Relaxed structures: Mg2HgZn2Se5

Films of Mg2HgZn2Se5 with (11-20) faces were cut to different thicknesses. Each has the bulk's composition, and bare surfaces. Indices refer to the conventional cell of the ordered crystal (R3m). The in-plane lattice was held at the bulk's, and all atoms relaxed.

Mg2HgZn2Se5 (R3m), relaxed in HSE06:
{"group": "R3m", "cell": {"a": 4.163, "c": 51.27}, "sites": [["Hg", "3a", 0, 0, 0.0031], ["Mg", "3a", 0, 0, 0.1976], ["Mg", "3a", 0, 0, 0.5985], ["Se", "3a", 0, 0, 0.0546], ["Se", "3a", 0, 0, 0.2478], ["Se", "3a", 0, 0, 0.4508], ["Se", "3a", 0, 0, 0.6487], ["Se", "3a", 0, 0, 0.8472], ["Zn", "3a", 0, 0, 0.4026], ["Zn", "3a", 0, 0, 0.799]]}

The (11-20) surface of Mg2HgZn2Se5 (R3m), 4.1 Å film, relaxed in HSE06:
20
Lattice="17.2643 -0.0057 0 -1.0002 7.1362 0 0 0 15.0676" pbc="T T F"
Se 4.096 2.233 6.202
Se 0.874 5.456 6.154
Se 7.255 4.932 6.384
Se 11.29 0.215 6.489
Se 14.418 2.676 6.523
Zn 13.491 0.562 7.243
Mg 6.308 2.75 7.157
Zn 9.419 5.237 7.26
Hg 16.106 5.971 7.375
Mg 3.126 0.266 7.487
Mg 2.626 3.834 7.578
Hg 16.607 2.403 7.695
Zn 9.919 1.67 7.81
Zn 12.99 4.131 7.831
Mg 5.808 6.318 7.907
Se 13.919 6.244 8.55
Se 10.789 3.783 8.583
Se 7.754 1.364 8.682
Se 1.377 1.888 8.913
Se 3.597 5.801 8.861

The (11-20) surface of Mg2HgZn2Se5 (R3m), 4.1 Å film, relaxed in PBEsol:
20
Lattice="17.1675 0.0001 0 -0.9922 7.0793 0 0 0 15.0676" pbc="T T F"
Se 4.097 2.165 6.196
Se 0.82 5.308 6.195
Se 7.245 4.905 6.347
Se 11.231 0.242 6.5
Se 14.304 2.709 6.493
Mg 6.288 2.744 7.186
Zn 13.413 0.616 7.261
Zn 9.378 5.219 7.258
Mg 3.113 0.192 7.465
Hg 16.023 5.987 7.462
Hg 16.52 2.447 7.609
Mg 2.616 3.731 7.598
Zn 9.874 1.68 7.812
Zn 12.917 4.156 7.813
Mg 5.793 6.284 7.877
Se 10.734 3.782 8.574
Se 13.809 6.248 8.581
Se 7.739 1.366 8.718
Se 1.319 1.768 8.871
Se 3.601 5.704 8.865

The (11-20) surface of Mg2HgZn2Se5 (R3m), 4.1 Å film, relaxed in r2SCAN:
20
Lattice="17.2442 -0.0002 0 -0.9968 7.1118 0 0 0 15.0676" pbc="T T F"
Se 4.104 2.211 6.208
Se 0.865 5.41 6.16
Se 7.265 4.923 6.382
Se 11.28 0.229 6.506
Se 14.382 2.684 6.52
Mg 6.315 2.744 7.155
Zn 13.468 0.583 7.254
Zn 9.414 5.234 7.259
Hg 16.082 5.958 7.387
Mg 3.121 0.246 7.484
Mg 2.623 3.802 7.581
Hg 16.581 2.403 7.683
Zn 9.912 1.679 7.811
Zn 12.97 4.139 7.818
Mg 5.817 6.3 7.91
Se 10.78 3.785 8.565
Se 13.884 6.24 8.552
Se 7.762 1.367 8.684
Se 1.365 1.855 8.907
Se 3.606 5.767 8.856

The (11-20) surface of Mg2HgZn2Se5 (R3m), 6.2 Å film, relaxed in HSE06:
30
Lattice="17.2643 -0.0057 0 -1.0002 7.1362 0 0 0 17.1312" pbc="T T F"
Se 0.061 6.067 6.167
Se 4.173 1.785 6.345
Se 13.995 3.067 6.437
Se 7.255 4.7 6.353
Se 11.191 0.309 6.46
Mg 6.572 2.328 6.785
Hg 16.453 3.707 6.797
Mg 2.465 6.563 6.765
Zn 13.476 0.787 7.019
Zn 9.507 5.2 6.969
Se 7.829 1.024 8.566
Zn 10.313 1.288 8.566
Se 0.681 2.415 8.567
Mg 3.254 2.727 8.566
Se 10.721 3.798 8.565
Zn 13.204 4.096 8.566
Se 3.717 5.276 8.566
Mg 6.302 5.632 8.565
Se 13.768 6.563 8.565
Hg -0.688 6.899 8.566
Zn 13.476 0.787 10.112
Zn 9.507 5.2 10.162
Mg 6.571 2.329 10.346
Hg 16.453 3.707 10.336
Mg 2.464 6.563 10.367
Se 11.192 0.309 10.671
Se 13.995 3.067 10.695
Se 4.173 1.785 10.787
Se 7.255 4.7 10.778
Se 0.06 6.067 10.966

The (11-20) surface of Mg2HgZn2Se5 (R3m), 6.2 Å film, relaxed in PBEsol:
30
Lattice="17.1675 0.0001 0 -0.9922 7.0793 0 0 0 17.1312" pbc="T T F"
Se 0.028 6.016 6.157
Se 4.141 1.794 6.326
Se 7.236 4.693 6.34
Se 11.134 0.31 6.475
Se 13.894 3.037 6.454
Mg 6.543 2.324 6.797
Hg 16.341 3.675 6.848
Mg 2.431 6.52 6.78
Zn 9.454 5.171 7.023
Zn 13.39 0.785 7.082
Se 7.821 1.029 8.565
Zn 10.28 1.273 8.565
Se 0.685 2.371 8.568
Mg 3.255 2.701 8.567
Se 10.677 3.757 8.565
Zn 13.134 4.056 8.566
Se 3.71 5.243 8.567
Mg 6.294 5.591 8.565
Se 13.71 6.491 8.565
Hg -0.659 6.8 8.567
Zn 13.391 0.785 10.048
Zn 9.455 5.171 10.107
Mg 6.542 2.324 10.334
Hg 16.34 3.675 10.287
Mg 2.43 6.52 10.352
Se 11.135 0.31 10.655
Se 13.893 3.037 10.677
Se 4.141 1.793 10.807
Se 7.236 4.693 10.79
Se 0.028 6.017 10.978

The (11-20) surface of Mg2HgZn2Se5 (R3m), 6.2 Å film, relaxed in r2SCAN:
30
Lattice="17.2442 -0.0002 0 -0.9968 7.1118 0 0 0 17.1312" pbc="T T F"
Se 0.061 6.04 6.144
Se 4.177 1.788 6.345
Se 7.259 4.701 6.356
Se 11.18 0.31 6.473
Se 13.952 3.052 6.45
Mg 6.577 2.328 6.778
Hg 16.413 3.688 6.819
Mg 2.463 6.545 6.755
Zn 9.49 5.197 7
Zn 13.447 0.788 7.058
Se 7.833 1.035 8.565
Zn 10.306 1.288 8.565
Se 0.696 2.391 8.567
Mg 3.26 2.727 8.566
Se 10.709 3.787 8.565
Zn 13.177 4.09 8.565
Se 3.714 5.272 8.566
Mg 6.298 5.628 8.565
Se 13.758 6.536 8.566
Hg -0.633 6.826 8.566
Zn 13.447 0.788 10.072
Zn 9.49 5.196 10.131
Hg 16.412 3.688 10.314
Mg 6.577 2.327 10.354
Mg 2.463 6.545 10.377
Se 11.18 0.31 10.657
Se 13.951 3.052 10.681
Se 4.177 1.788 10.788
Se 7.259 4.7 10.774
Se 0.061 6.04 10.989

The (11-20) surface of Mg2HgZn2Se5 (R3m), 8.3 Å film, relaxed in HSE06:
40
Lattice="17.2643 -0.0057 0 -1.0002 7.1362 0 0 0 19.1948" pbc="T T F"
Se 0.088 5.959 6.009
Se 4.169 1.77 6.282
Se 7.292 4.699 6.3
Se 14.03 3.088 6.439
Se 11.163 0.329 6.474
Mg 6.527 2.38 6.875
Mg 2.389 6.599 6.864
Hg 16.492 3.686 6.956
Zn 13.401 0.868 7.137
Zn 9.491 5.232 7.078
Hg -0.962 7.038 8.127
Mg 3.197 2.772 8.4
Mg 6.256 5.691 8.402
Zn 10.242 1.372 8.482
Zn 13.194 4.161 8.467
Se 7.78 1.065 8.632
Se 10.722 3.845 8.641
Se 3.698 5.297 8.596
Se 13.681 6.622 8.64
Se 0.658 2.4 8.698
Se 0.158 5.968 10.497
Se 11.222 0.277 10.554
Se 4.198 1.729 10.599
Se 14.181 3.054 10.555
Se 7.28 4.633 10.564
Zn 13.694 0.593 10.729
Zn 9.742 4.94 10.713
Mg 6.756 2.123 10.793
Mg 2.696 6.34 10.795
Hg -0.462 3.47 11.068
Zn 9.991 1.664 12.118
Zn 12.901 4.437 12.058
Hg 16.992 0.118 12.24
Mg 2.889 3.031 12.331
Mg 6.027 5.948 12.321
Se 10.663 3.897 12.721
Se 13.53 6.656 12.756
Se 7.792 1.131 12.895
Se 3.669 5.338 12.914
Se 0.588 2.391 13.186

The (11-20) surface of Mg2HgZn2Se5 (R3m), 8.3 Å film, relaxed in PBEsol:
40
Lattice="17.1675 0.0001 0 -0.9922 7.0793 0 0 0 19.1948" pbc="T T F"
Se 0.064 5.897 6
Se 4.139 1.771 6.264
Se 7.283 4.682 6.285
Se 11.102 0.332 6.509
Se 13.932 3.06 6.476
Mg 6.491 2.378 6.907
Mg 2.343 6.562 6.907
Hg 16.379 3.664 7.02
Zn 9.44 5.201 7.133
Zn 13.31 0.87 7.206
Hg -0.958 6.956 8.13
Mg 3.184 2.753 8.393
Mg 6.245 5.656 8.39
Zn 10.205 1.362 8.507
Zn 13.122 4.122 8.492
Se 3.692 5.264 8.612
Se 7.767 1.072 8.652
Se 0.652 2.363 8.733
Se 10.675 3.81 8.654
Se 13.606 6.557 8.658
Se 11.171 0.271 10.542
Se 14.102 3.018 10.538
Se 7.271 4.612 10.544
Se 0.155 5.902 10.463
Se 4.188 1.725 10.584
Zn 13.618 0.582 10.703
Zn 9.708 4.902 10.688
Mg 6.741 2.117 10.805
Mg 2.688 6.293 10.802
Hg -0.462 3.417 11.066
Zn 12.814 4.41 11.989
Zn 9.936 1.661 12.062
Hg 16.875 0.124 12.175
Mg 2.839 3.022 12.288
Mg 5.995 5.918 12.288
Se 10.606 3.871 12.687
Se 13.436 6.6 12.72
Se 7.779 1.143 12.91
Se 3.643 5.311 12.932
Se 0.56 2.357 13.195

The (11-20) surface of Mg2HgZn2Se5 (R3m), 8.3 Å film, relaxed in r2SCAN:
40
Lattice="17.2442 -0.0002 0 -0.9968 7.1118 0 0 0 19.1948" pbc="T T F"
Se 0.098 5.906 5.971
Se 4.169 1.767 6.287
Se 7.305 4.692 6.307
Se 11.147 0.335 6.497
Se 13.996 3.083 6.467
Mg 6.531 2.373 6.865
Mg 2.383 6.573 6.854
Hg 16.462 3.665 7.013
Zn 9.481 5.228 7.106
Zn 13.365 0.881 7.175
Hg -0.969 7.022 8.057
Mg 3.198 2.763 8.408
Mg 6.259 5.679 8.405
Zn 10.233 1.374 8.497
Zn 13.173 4.156 8.484
Se 7.783 1.073 8.631
Se 10.713 3.837 8.645
Se 3.702 5.284 8.588
Se 13.659 6.605 8.642
Se 0.667 2.376 8.744
Se 0.168 5.932 10.452
Se 11.211 0.281 10.551
Se 4.2 1.728 10.607
Se 14.158 3.049 10.554
Se 7.285 4.629 10.564
Zn 13.671 0.6 10.712
Zn 9.735 4.93 10.698
Mg 6.757 2.124 10.791
Mg 2.7 6.318 10.788
Hg -0.47 3.466 11.138
Zn 12.867 4.437 12.021
Zn 9.979 1.672 12.089
Hg 16.961 0.11 12.182
Mg 2.881 3.017 12.341
Mg 6.032 5.929 12.33
Se 10.649 3.891 12.698
Se 13.497 6.639 12.729
Se 7.803 1.136 12.889
Se 3.671 5.322 12.908
Se 0.596 2.35 13.224
